Hexagonal CoMg7Zn from first principles

CoMg7Zn was derived from CoIn8 (P-62m) by replacing In by Zn, then replacing 87.5% of the Zn by Mg in an ordered pattern.

The geometry is from r2SCAN (VASP, 450 eV cutoff) under symmetry constraints. Single-point runs followed with r2SCAN-L (VASP). Values from PBEsol (VASP) and the machine-learned potential PET-OMat-S follow a separate relaxation.

Computing times, on virtual CPUs of a shared Intel Xeon server
Method | k-points | One run
r2SCAN (VASP) | 5×5×12 | not given
r2SCAN (GPAW) | 5×5×12 | 4.6 min on 6 CPUs
PBEsol (VASP) | 5×5×12 | not given
r2SCAN-L (VASP) | 5×5×12 | not given
PET-OMat-S | n/a | under 1 s on 1 CPU
One run is the wall time to compute the 9-atom cell from scratch, at fixed geometry with those k-points, plus any analysis of its bands, orbitals and charges, which differs between methods.

The properties listed below are for a state with no moment on Co. r2SCAN-L is an orbital-free form of r2SCAN, which takes the density's Laplacian in place of the kinetic energy density. The density of states is a broadened average over interpolated bands, and can be 20% or more from the value at the Fermi level itself.

data_CoMg7Zn
_symmetry_space_group_name_H-M 'P-6'
_symmetry_Int_Tables_number 174
_cell_length_a 7.939
_cell_length_b 7.939
_cell_length_c 3.167
_cell_angle_alpha 90
_cell_angle_beta 90
_cell_angle_gamma 120
loop_
_atom_site_label
_atom_site_fract_x
_atom_site_fract_y
_atom_site_fract_z
Co1 0 0 0
Mg1 0.3333 0.6667 0.5
Zn1 0.6667 0.3333 0.5
Mg2 0.3833 0.023 0
Mg3 0.2541 0.2575 0.5

Property | r2SCAN | PBEsol | PET-OMat-S | r2SCAN-L
Formation energy (eV/atom) | 0.079 | 0.050 | 0.036 | n/a
Volume per atom (Å³) | 19.21 | 19.19 | 19.69 | n/a
Bulk modulus (GPa) | n/a | n/a | 43 | n/a
Density of states within 0.4 eV of E_F (states/eV per atom) | 0.50 | 0.56 | n/a | 0.55

It has no band gap in r2SCAN, and the states at the Fermi level are mainly Co d.

At 0 K, PET-OMat-S finds it unstable, with imaginary vibration in a supercell of 36 atoms (down to 70i cm⁻¹). In r2SCAN it is unstable against its elements.